Relaxed structures: Sc2GaAl3N6

One point defect at a time was put into Sc2GaAl3N6: N vacancy (site 3 of 6); N vacancy (site 6 of 6); Sc vacancy (site 1 of 2). The perfect cell has 48 atoms. Its lattice was held, and the atoms relaxed.

Sc2GaAl3N6 (P3m1), relaxed in r2SCAN+D3(BJ)-ATM:
{"group": "P3m1", "cell": {"a": 2.993, "c": 14.57}, "sites": [["Al", "1b", "1/3", "2/3", 0.1654], ["Al", "1b", "1/3", "2/3", 0.6689], ["Al", "1c", "2/3", "1/3", 0.8276], ["Ga", "1a", 0, 0, 0.5062], ["N", "1a", 0, 0, 0.2431], ["N", "1a", 0, 0, 0.7484], ["N", "1b", "1/3", "2/3", 0.4249], ["N", "1b", "1/3", "2/3", 0.9051], ["N", "1c", "2/3", "1/3", 0.0882], ["N", "1c", "2/3", "1/3", 0.5913], ["Sc", "1a", 0, 0, 0.9964], ["Sc", "1c", "2/3", "1/3", 0.3345]]}

A neutral N vacancy (site 3 of 6) in Sc2GaAl3N6 (P3m1), 48-atom cell, relaxed in r2SCAN:
{"group": "P3m1", "cell": {"a": 6.0, "c": 14.604}, "sites": [["Al", "1a", 0, 0, 0.1658], ["Al", "1a", 0, 0, 0.67], ["Al", "1c", "2/3", "1/3", 0.829], ["Al", "3d", 0.1665, 0.333, 0.8289], ["Al", "3d", 0.5004, 0.0007, 0.6704], ["Al", "3d", 0.5005, 0.001, 0.1645], ["Ga", "1b", "1/3", "2/3", 0.506], ["Ga", "3d", 0.3358, 0.1679, 0.5076], ["N", "1a", 0, 0, 0.9041], ["N", "1b", "1/3", "2/3", 0.2427], ["N", "1b", "1/3", "2/3", 0.7466], ["N", "1c", "2/3", "1/3", 0.089], ["N", "1c", "2/3", "1/3", 0.5907], ["N", "3d", 0.0001, 0.5001, 0.9039], ["N", "3d", 0.0016, 0.5008, 0.4257], ["N", "3d", 0.1658, 0.3316, 0.5905], ["N", "3d", 0.1667, 0.3334, 0.0888], ["N", "3d", 0.333, 0.1665, 0.2436], ["N", "3d", 0.3335, 0.1668, 0.7474], ["Sc", "1b", "1/3", "2/3", 0.997], ["Sc", "1c", "2/3", "1/3", 0.3331], ["Sc", "3d", 0.169, 0.3379, 0.3325], ["Sc", "3d", 0.3331, 0.1665, 0.997]]}

A neutral N vacancy (site 3 of 6) in Sc2GaAl3N6 (P3m1), 48-atom cell, relaxed in PBEsol:
{"group": "P3m1", "cell": {"a": 5.995, "c": 14.563}, "sites": [["Al", "1a", 0, 0, 0.1657], ["Al", "1a", 0, 0, 0.6702], ["Al", "1c", "2/3", "1/3", 0.8296], ["Al", "3d", 0.1666, 0.3331, 0.8295], ["Al", "3d", 0.5004, 0.0008, 0.6702], ["Al", "3d", 0.5006, 0.0011, 0.1643], ["Ga", "1b", "1/3", "2/3", 0.5054], ["Ga", "3d", 0.335, 0.1675, 0.5067], ["N", "1a", 0, 0, 0.905], ["N", "1b", "1/3", "2/3", 0.2435], ["N", "1b", "1/3", "2/3", 0.7469], ["N", "1c", "2/3", "1/3", 0.089], ["N", "1c", "2/3", "1/3", 0.5901], ["N", "3d", 0.0001, 0.5001, 0.9048], ["N", "3d", 0.0019, 0.5009, 0.4246], ["N", "3d", 0.1659, 0.3317, 0.5902], ["N", "3d", 0.1668, 0.3335, 0.0888], ["N", "3d", 0.3327, 0.1663, 0.244], ["N", "3d", 0.3336, 0.1668, 0.7477], ["Sc", "1b", "1/3", "2/3", 0.9973], ["Sc", "1c", "2/3", "1/3", 0.3328], ["Sc", "3d", 0.1692, 0.3384, 0.332], ["Sc", "3d", 0.3331, 0.1665, 0.9973]]}

A neutral N vacancy (site 3 of 6) in Sc2GaAl3N6 (P3m1), 48-atom cell, relaxed in r2SCAN+D3(BJ)-ATM:
{"group": "P3m1", "cell": {"a": 5.985, "c": 14.57}, "sites": [["Al", "1a", 0, 0, 0.1658], ["Al", "1a", 0, 0, 0.6701], ["Al", "1c", "2/3", "1/3", 0.829], ["Al", "3d", 0.1665, 0.333, 0.8289], ["Al", "3d", 0.5004, 0.0009, 0.6703], ["Al", "3d", 0.5005, 0.0009, 0.1645], ["Ga", "1b", "1/3", "2/3", 0.5061], ["Ga", "3d", 0.3355, 0.1677, 0.5075], ["N", "1a", 0, 0, 0.9041], ["N", "1b", "1/3", "2/3", 0.2427], ["N", "1b", "1/3", "2/3", 0.7466], ["N", "1c", "2/3", "1/3", 0.089], ["N", "1c", "2/3", "1/3", 0.5907], ["N", "3d", 0.0001, 0.5001, 0.9039], ["N", "3d", 0.0016, 0.5008, 0.4258], ["N", "3d", 0.1658, 0.3315, 0.5905], ["N", "3d", 0.1667, 0.3334, 0.0888], ["N", "3d", 0.333, 0.1665, 0.2435], ["N", "3d", 0.3335, 0.1667, 0.7474], ["Sc", "1b", "1/3", "2/3", 0.997], ["Sc", "1c", "2/3", "1/3", 0.3331], ["Sc", "3d", 0.1689, 0.3378, 0.3325], ["Sc", "3d", 0.3331, 0.1665, 0.997]]}

A neutral N vacancy (site 6 of 6) in Sc2GaAl3N6 (P3m1), 48-atom cell, relaxed in r2SCAN:
{"group": "P3m1", "cell": {"a": 6.0, "c": 14.604}, "sites": [["Al", "1a", 0, 0, 0.1652], ["Al", "1a", 0, 0, 0.6688], ["Al", "1c", "2/3", "1/3", 0.8289], ["Al", "3d", 0.0013, 0.5007, 0.1663], ["Al", "3d", 0.1722, 0.3443, 0.8248], ["Al", "3d", 0.5003, 0.0006, 0.6665], ["Ga", "1b", "1/3", "2/3", 0.5047], ["Ga", "3d", 0.3321, 0.1661, 0.5047], ["N", "1a", 0, 0, 0.4258], ["N", "1b", "1/3", "2/3", 0.2427], ["N", "1b", "1/3", "2/3", 0.7475], ["N", "1c", "2/3", "1/3", 0.0885], ["N", "1c", "2/3", "1/3", 0.5939], ["N", "3d", 0.1665, 0.3331, 0.0883], ["N", "3d", 0.1666, 0.3331, 0.5923], ["N", "3d", 0.3295, 0.1647, 0.7502], ["N", "3d", 0.3335, 0.1668, 0.2428], ["N", "3d", 0.5002, 0.0003, 0.4264], ["N", "3d", 0.5002, 0.0004, 0.904], ["Sc", "1b", "1/3", "2/3", 0.9974], ["Sc", "1c", "2/3", "1/3", 0.3338], ["Sc", "3d", 0.1666, 0.3331, 0.3337], ["Sc", "3d", 0.3376, 0.1688, 0.9989]]}

A neutral N vacancy (site 6 of 6) in Sc2GaAl3N6 (P3m1), 48-atom cell, relaxed in PBEsol:
{"group": "P3m1", "cell": {"a": 5.995, "c": 14.563}, "sites": [["Al", "1a", 0, 0, 0.1653], ["Al", "1a", 0, 0, 0.6685], ["Al", "1c", "2/3", "1/3", 0.8295], ["Al", "3d", 0.0015, 0.5008, 0.1664], ["Al", "3d", 0.1716, 0.3432, 0.8258], ["Al", "3d", 0.5003, 0.0005, 0.6667], ["Ga", "1b", "1/3", "2/3", 0.5042], ["Ga", "3d", 0.3323, 0.1662, 0.5041], ["N", "1a", 0, 0, 0.4248], ["N", "1b", "1/3", "2/3", 0.2428], ["N", "1b", "1/3", "2/3", 0.7478], ["N", "1c", "2/3", "1/3", 0.0879], ["N", "1c", "2/3", "1/3", 0.5935], ["N", "3d", 0.1664, 0.3328, 0.0879], ["N", "3d", 0.1665, 0.3331, 0.592], ["N", "3d", 0.3298, 0.1649, 0.7504], ["N", "3d", 0.3337, 0.1668, 0.2429], ["N", "3d", 0.5002, 0.0003, 0.4254], ["N", "3d", 0.5003, 0.0006, 0.905], ["Sc", "1b", "1/3", "2/3", 0.9978], ["Sc", "1c", "2/3", "1/3", 0.3335], ["Sc", "3d", 0.1666, 0.3331, 0.3335], ["Sc", "3d", 0.338, 0.169, 0.9994]]}

A neutral N vacancy (site 6 of 6) in Sc2GaAl3N6 (P3m1), 48-atom cell, relaxed in r2SCAN+D3(BJ)-ATM:
{"group": "P3m1", "cell": {"a": 5.985, "c": 14.57}, "sites": [["Al", "1a", 0, 0, 0.1652], ["Al", "1a", 0, 0, 0.6688], ["Al", "1c", "2/3", "1/3", 0.8289], ["Al", "3d", 0.0013, 0.5006, 0.1662], ["Al", "3d", 0.172, 0.344, 0.8249], ["Al", "3d", 0.5003, 0.0005, 0.6666], ["Ga", "1b", "1/3", "2/3", 0.5048], ["Ga", "3d", 0.3322, 0.1661, 0.5047], ["N", "1a", 0, 0, 0.4258], ["N", "1b", "1/3", "2/3", 0.2426], ["N", "1b", "1/3", "2/3", 0.7475], ["N", "1c", "2/3", "1/3", 0.0885], ["N", "1c", "2/3", "1/3", 0.5939], ["N", "3d", 0.1665, 0.3331, 0.0883], ["N", "3d", 0.1665, 0.3331, 0.5923], ["N", "3d", 0.3295, 0.1647, 0.7502], ["N", "3d", 0.3336, 0.1668, 0.2427], ["N", "3d", 0.5002, 0.0003, 0.4265], ["N", "3d", 0.5002, 0.0004, 0.9039], ["Sc", "1b", "1/3", "2/3", 0.9974], ["Sc", "1c", "2/3", "1/3", 0.3338], ["Sc", "3d", 0.1666, 0.3332, 0.3337], ["Sc", "3d", 0.3375, 0.1687, 0.9988]]}

A neutral Sc vacancy (site 1 of 2) in Sc2GaAl3N6 (P3m1), 48-atom cell, spin-polarized, relaxed in r2SCAN:
{"group": "P3m1", "cell": {"a": 6.0, "c": 14.604}, "sites": [["Al", "1b", "1/3", "2/3", 0.8247], ["Al", "1c", "2/3", "1/3", 0.1675], ["Al", "1c", "2/3", "1/3", 0.6715], ["Al", "3d", 0.162, 0.324, 0.1608], ["Al", "3d", 0.1657, 0.3315, 0.6692], ["Al", "3d", 0.324, 0.162, 0.8328], ["Ga", "1a", 0, 0, 0.5056], ["Ga", "3d", 0.0003, 0.5001, 0.506], ["N", "1a", 0, 0, 0.2437], ["N", "1a", 0, 0, 0.7474], ["N", "1b", "1/3", "2/3", 0.0877], ["N", "1b", "1/3", "2/3", 0.5912], ["N", "1c", "2/3", "1/3", 0.4258], ["N", "1c", "2/3", "1/3", 0.9045], ["N", "3d", 0.0006, 0.5003, 0.7466], ["N", "3d", 0.1666, 0.3333, 0.4257], ["N", "3d", 0.1705, 0.341, 0.8998], ["N", "3d", 0.3332, 0.1666, 0.5918], ["N", "3d", 0.3419, 0.171, 0.0921], ["N", "3d", 0.5001, 0.0003, 0.245], ["Sc", "1b", "1/3", "2/3", 0.3315], ["Sc", "3d", 0.3332, 0.1666, 0.3339], ["Sc", "3d", 0.5002, 0.0005, 0.9971]]}

A neutral Sc vacancy (site 1 of 2) in Sc2GaAl3N6 (P3m1), 48-atom cell, spin-polarized, relaxed in PBEsol (doubtful):
{"group": "P3m1", "cell": {"a": 5.995, "c": 14.563}, "sites": [["Al", "1b", "1/3", "2/3", 0.8268], ["Al", "1c", "2/3", "1/3", 0.1669], ["Al", "1c", "2/3", "1/3", 0.6721], ["Al", "3d", 0.1619, 0.3238, 0.1605], ["Al", "3d", 0.1663, 0.3325, 0.6696], ["Al", "3d", 0.3239, 0.1619, 0.8339], ["Ga", "1a", 0, 0, 0.505], ["Ga", "3d", 0.0003, 0.5001, 0.5054], ["N", "1a", 0, 0, 0.2438], ["N", "1a", 0, 0, 0.748], ["N", "1b", "1/3", "2/3", 0.0873], ["N", "1b", "1/3", "2/3", 0.591], ["N", "1c", "2/3", "1/3", 0.4247], ["N", "1c", "2/3", "1/3", 0.9052], ["N", "3d", 0, 0.5, 0.2453], ["N", "3d", 0.1666, 0.3333, 0.4247], ["N", "3d", 0.1715, 0.343, 0.9009], ["N", "3d", 0.3329, 0.1664, 0.5914], ["N", "3d", 0.3431, 0.1716, 0.0915], ["N", "3d", 0.5002, 0.0003, 0.7467], ["Sc", "1b", "1/3", "2/3", 0.331], ["Sc", "3d", 0.3334, 0.1667, 0.3335], ["Sc", "3d", 0.5001, 0.0001, 0.9972]]}

A neutral Sc vacancy (site 1 of 2) in Sc2GaAl3N6 (P3m1), 48-atom cell, spin-polarized, relaxed in r2SCAN+D3(BJ)-ATM:
{"group": "P3m1", "cell": {"a": 5.985, "c": 14.57}, "sites": [["Al", "1b", "1/3", "2/3", 0.8247], ["Al", "1c", "2/3", "1/3", 0.1676], ["Al", "1c", "2/3", "1/3", 0.6714], ["Al", "3d", 0.1621, 0.3242, 0.1608], ["Al", "3d", 0.1658, 0.3316, 0.6693], ["Al", "3d", 0.3243, 0.1621, 0.8326], ["Ga", "1a", 0, 0, 0.5057], ["Ga", "3d", 0.0002, 0.5001, 0.5061], ["N", "1a", 0, 0, 0.2437], ["N", "1a", 0, 0, 0.7474], ["N", "1b", "1/3", "2/3", 0.0877], ["N", "1b", "1/3", "2/3", 0.5913], ["N", "1c", "2/3", "1/3", 0.4258], ["N", "1c", "2/3", "1/3", 0.9044], ["N", "3d", 0.0005, 0.5003, 0.7467], ["N", "3d", 0.1667, 0.3333, 0.4258], ["N", "3d", 0.1704, 0.3407, 0.9], ["N", "3d", 0.3332, 0.1666, 0.5918], ["N", "3d", 0.3416, 0.1708, 0.0919], ["N", "3d", 0.5001, 0.0003, 0.2448], ["Sc", "1b", "1/3", "2/3", 0.3316], ["Sc", "3d", 0.3332, 0.1666, 0.3339], ["Sc", "3d", 0.5002, 0.0005, 0.997]]}
